Crystal record: C6H14N4O4Se2 (P-1)

This crystal was derived from C6H14N4O4S2 (P-1) by replacing S by Se.

We optimised the atoms and lattice with plane-wave r2SCAN+D3(BJ) in our DFT code, keeping the symmetry. We then ran the hybrid HSE06+D3(BJ) (our DFT code) on the result. For comparison we relaxed it with rVV10 (our DFT code).

Computing times, on virtual CPUs of a shared AMD EPYC server
Method | k-points | One run
r2SCAN+D3(BJ) (our DFT code) | 4×3×3 | 60 s on 1 CPU
r2SCAN+D3(BJ) (GPAW) | 4×3×3 | not given
rVV10 (our DFT code) | 4×3×3 | 52 s on 1 CPU
r2SCAN+D3(BJ)-ATM (our DFT code) | 4×3×3 | 34 s on 1 CPU
RS-DDH (our DFT code) | 2×2×2 | 71 s on 1 CPU
HSE06+D3(BJ) (our DFT code) | 3×2×2 | 85 s on 1 CPU
One run is the wall time to compute the 30-atom cell from scratch, at fixed geometry with those k-points, plus any analysis of its bands, orbitals and charges, which differs between methods. One run of RS-DDH (our DFT code) leaves out the run for its permittivity. Semilocal runs correct the energies, forces and stresses of HSE06+D3(BJ) (our DFT code) for a coarse k-mesh, and a single run's time leaves them out.

The formation energy's elemental references include diamond-cubic C. The HSE06+D3(BJ) k-mesh is coarse, which can put its gap about 0.05 eV off.

Band gap (eV): r2SCAN+D3(BJ) gives 2.36, HSE06+D3(BJ) gives 3.23, rVV10 gives 1.85
Formation energy (eV/atom): r2SCAN+D3(BJ) gives −0.406, rVV10 gives −0.397
Volume per atom (Å³): r2SCAN+D3(BJ) gives 10.55, rVV10 gives 10.54
Bulk modulus (GPa): rVV10 gives 13

In r2SCAN+D3(BJ) the gap is nearly direct; the valence edge is mainly Se p; the conduction edge is mainly C p and O p. The hybrid RS-DDH in our DFT code disagrees on the band gap, giving 4.74 eV.

At 0 K, rVV10 finds no imaginary vibration at the zone centre.

The crystal is triclinic, P-1 (No. 2), with a = 6.010 Å, b = 7.457 Å, c = 8.504 Å, α = 100.3°, β = 107.3°, γ = 112.7°. Its sites are H 2i (0.164, 0.774, 0.185), 2i (0.296, 0.885, 0.048), 2i (0.572, 0.233, 0.564), 2i (0.228, 0.106, 0.492), 2i (0.593, 0.545, 0.179), 2i (0.454, 0.270, 0.113), 2i (0.320, 0.397, 0.226); C 2i (0.437, 0.099, 0.727), 2i (0.076, 0.492, 0.586), 2i (0.498, 0.408, 0.211); N 2i (0.322, 0.845, 0.159), 2i (0.410, 0.149, 0.584); O 2i (0.028, 0.591, 0.327), 2i (0.669, 0.421, 0.378); Se 2i (0.858, 0.044, 0.229).